Zr2CoNiSi2 (Pmc21)

Zr2CoNiSi2 was derived from ZrCoSi (Pnma) by replacing 50% of the Co by Ni in an ordered pattern.

How was it computed?
We optimised the atoms and lattice with plane-wave r2SCAN in VASP, keeping the symmetry. For comparison we relaxed it with PBEsol (VASP) and the machine-learned potential PET-OMat-S.

Computing times, on virtual CPUs of a shared AMD EPYC server
Method | k-points | One run
r2SCAN (VASP) | 5×8×5 | not given
r2SCAN (GPAW) | 5×8×5 | 8.7 min on 8 CPUs
PBEsol (VASP) | 5×8×5 | not given
MS-PBEl (VASP) | 5×8×5 | not given
PET-OMat-S | n/a | under 1 s on 1 CPU
One run is the wall time to compute the 12-atom cell from scratch, at fixed geometry with those k-points, plus any analysis of its bands, orbitals and charges, which differs between methods.

The properties listed below are for a state with no moment on Co or Ni. The density of states is a broadened average over interpolated bands, and can be 20% or more from the value at the Fermi level itself.

Where are the atoms?
The crystal is orthorhombic (Pmc21). Its primitive cell in extended XYZ format, in Å:
12
Lattice="6.4697 0 0 0 3.8019 0 0 0 7.1899" pbc="T T T"
Si 5.03 0.95 2.858
Si 1.426 2.851 4.398
Si 4.661 2.851 6.387
Si 1.795 0.95 0.737
Ni 4.162 0.95 0.465
Ni 0.928 0.95 3.13
Co 2.353 2.851 6.739
Co 5.588 2.851 4.046
Zr 3.294 0.95 4.969
Zr 3.143 2.851 2.241
Zr 6.378 2.851 1.353
Zr 0.059 0.95 5.815

What is known of its stability?
At 0 K, PET-OMat-S finds no imaginary vibration in a supercell of 48 atoms. Its r2SCAN energy of mixing from ZrCoSi and ZrNiSi in the Pnma structure is +10 meV/atom.

What does the calculation predict?
Property | Method and value
Formation energy (eV/atom) | r2SCAN gives −0.875, PBEsol gives −0.953, PET-OMat-S gives −0.877
Volume per atom (Å³) | r2SCAN gives 14.74, PBEsol gives 14.49, PET-OMat-S gives 14.93
Bulk modulus (GPa) | PET-OMat-S gives 155
Density of states within 0.4 eV of E_F (states/eV per atom) | r2SCAN gives 0.62, PBEsol gives 0.67

It has no band gap in r2SCAN, and the states at the Fermi level are mainly Co d, Zr d and Ni d.